Relaxed structures: Ge3C2

In Ge3C2, every Ge atom was replaced by Si or Sn. Each began in the structure of Ge3C2, and the atoms and the lattice relaxed within its symmetry.

Ge3C2 (R3m), unstable to distortion according to a learned potential, relaxed in rev-vdW-DF2 (VASP):
{"group": "R3m", "cell": {"a": 3.183, "c": 50.97}, "sites": [["C", "3a", 0, 0, 0.0263], ["C", "3a", 0, 0, 0.0556], ["C", "3a", 0, 0, 0.4426], ["C", "3a", 0, 0, 0.8282], ["Ge", "3a", 0, 0, 0.176], ["Ge", "3a", 0, 0, 0.2261], ["Ge", "3a", 0, 0, 0.4044], ["Ge", "3a", 0, 0, 0.6253], ["Ge", "3a", 0, 0, 0.6755], ["Ge", "3a", 0, 0, 0.79]]}

Si3C2 (R3m), relaxed in rev-vdW-DF2 (VASP):
{"group": "R3m", "cell": {"a": 3.128, "c": 42.283}, "sites": [["C", "3a", 0, 0, 0.1612], ["C", "3a", 0, 0, 0.5542], ["C", "3a", 0, 0, 0.9477], ["C", "3a", 0, 0, 0.9861], ["Si", "3a", 0, 0, 0.2062], ["Si", "3a", 0, 0, 0.3349], ["Si", "3a", 0, 0, 0.3904], ["Si", "3a", 0, 0, 0.599], ["Si", "3a", 0, 0, 0.7572], ["Si", "3a", 0, 0, 0.8133]]}

Sn3C2 (R3m), unstable to distortion according to a learned potential, relaxed in rev-vdW-DF2 (VASP):
{"group": "R3m", "cell": {"a": 3.509, "c": 55.559}, "sites": [["C", "3a", 0, 0, 0.0274], ["C", "3a", 0, 0, 0.0535], ["C", "3a", 0, 0, 0.4425], ["C", "3a", 0, 0, 0.8291], ["Sn", "3a", 0, 0, 0.1775], ["Sn", "3a", 0, 0, 0.2304], ["Sn", "3a", 0, 0, 0.4037], ["Sn", "3a", 0, 0, 0.6209], ["Sn", "3a", 0, 0, 0.6746], ["Sn", "3a", 0, 0, 0.7904]]}

Si3C2 (R3m), held on the lattice of Ge3C2, relaxed in rev-vdW-DF2 (VASP):
{"group": "R3m", "cell": {"a": 3.183, "c": 50.967}, "sites": [["C", "3a", 0, 0, 0.0275], ["C", "3a", 0, 0, 0.0587], ["C", "3a", 0, 0, 0.4424], ["C", "3a", 0, 0, 0.8253], ["Si", "3a", 0, 0, 0.1711], ["Si", "3a", 0, 0, 0.219], ["Si", "3a", 0, 0, 0.4053], ["Si", "3a", 0, 0, 0.6324], ["Si", "3a", 0, 0, 0.68], ["Si", "3a", 0, 0, 0.7881]]}
